Monoclinic TaNbSi3As from first principles

This crystal was derived from TaNbAs4 (Cm) by replacing 75% of the As by P in an ordered pattern, then replacing P by Si.

Our DFT code relaxed the cell in r2SCAN, with our DFT code's soft PAW datasets, plane waves to 500 eV, Gaussian smearing of 0.1 eV. A copy was also relaxed with the hybrid HSE06 (our DFT code), PBEsol (our DFT code) and SOGGA (VASP).

Computing times, on virtual CPUs of a shared AMD EPYC server
Method | k-points | One run
r2SCAN (our DFT code) | 12×12×6 | 3 min on 1 CPU
PBEsol (our DFT code) | 12×12×6 | 3.4 min on 1 CPU
SOGGA (VASP) | 12×12×6 | not given
r2SCAN+SOC (our DFT code) | 12×12×6 | 4.5 min on 2 CPUs
HSE06 (our DFT code) | 11×11×6 | 2.9 min on 8 CPUs
One run is the wall time to compute the 6-atom cell from scratch, at fixed geometry with those k-points, plus any analysis of its bands, orbitals and charges, which differs between methods.

The cell's proportions changed by 27% as it relaxed. HSE06 tends to make a metal's bands too wide and its moments too large, so a GGA is often nearer to measurement. SOGGA is a GGA for solids, which keeps the gradient expansion to second order. The density of states is a broadened average over interpolated bands, and can be 20% or more from the value at the Fermi level itself.

Formation energy (eV/atom): r2SCAN gives −0.117, HSE06 gives −0.184, PBEsol gives −0.209, SOGGA gives −0.271
Volume per atom (Å³): r2SCAN gives 16.80, HSE06 gives 16.58, PBEsol gives 16.35, SOGGA gives 16.13
Density of states at E_F (states/eV per atom): r2SCAN gives 0.52, HSE06 gives 0.40, PBEsol gives 0.58, SOGGA gives 0.56
Highest phonon at Γ (cm⁻¹): r2SCAN gives 389, PBEsol gives 381

It has no band gap in r2SCAN, and the states at the Fermi level are mainly Si p, Nb d and Ta d. It has none in HSE06 either. The machine-learned potential MACE-MPA-0 has no result, as it relaxes the crystal to another structure.

At 0 K, r2SCAN finds no imaginary vibration at the zone centre.

The crystal is monoclinic (Cm). Its primitive cell in fractional coordinates:
a, b, c = 4.907, 4.907, 8.247 Å; α, β, γ = 114.17°, 114.17°, 34.19°
As 0.0188 0.0188 0.6654
Si 0.3 0.3 0.7289
Si 0.5313 0.5313 0.2827
Si 0.7807 0.7807 0.1071
Nb 0.3006 0.3006 0.3954
Ta 0.0105 0.0105 0.9963